Orthorhombic TiIr3O8 from first principles

The starting structure is that of IrO2 (P4_2/mnm), with 1/4 of the Ir replaced by Ti in one ordered arrangement.

Method
The geometry is from PBEsol (VASP, 520 eV cutoff) under symmetry constraints. Values from the machine-learned potential SevenNet-0 follow a separate relaxation.

Computing times, on virtual CPUs of a shared server
Method | k-points | One run
PBEsol (VASP) | 7×7×5 | 4.4 min on 2 CPUs
SCAN (VASP) | 7×7×5 | 5.3 min on 8 CPUs
SevenNet-0 | n/a | under 1 s on 1 CPU
One run is the wall time to compute the 12-atom cell from scratch, at fixed geometry with those k-points, plus any analysis of its bands, orbitals and charges, which differs between methods.

The density of states is a broadened average over interpolated bands, and can be 20% or more from the value at the Fermi level itself. The k-mesh alone can make changes of about 3% in the density of states, so its trend here is hardly resolved.

Structure
Orthorhombic, Cmmm (No. 65), with a = 6.388 Å, b = 6.418 Å, c = 6.209 Å
O 4g (0.307, 0, 0), 8n (0, 0.194, 0.243), 4h (0.306, 0, 1/2)
Ti 2a (0, 0, 0)
Ir 4l (0, 1/2, 0.250), 2d (0, 0, 1/2)

Properties
Formation energy (eV/atom): PBEsol gives −1.420, SevenNet-0 gives −1.324
Volume per atom (Å³): PBEsol gives 10.61, SevenNet-0 gives 10.99
Bulk modulus (GPa): SevenNet-0 gives 246
Density of states within 0.4 eV of E_F (states/eV per atom): PBEsol gives 0.41

It has no band gap in PBEsol, and the states at the Fermi level are mainly Ir d and O p.

Stability
At 0 K, SevenNet-0 finds no imaginary vibration in a supercell of 48 atoms.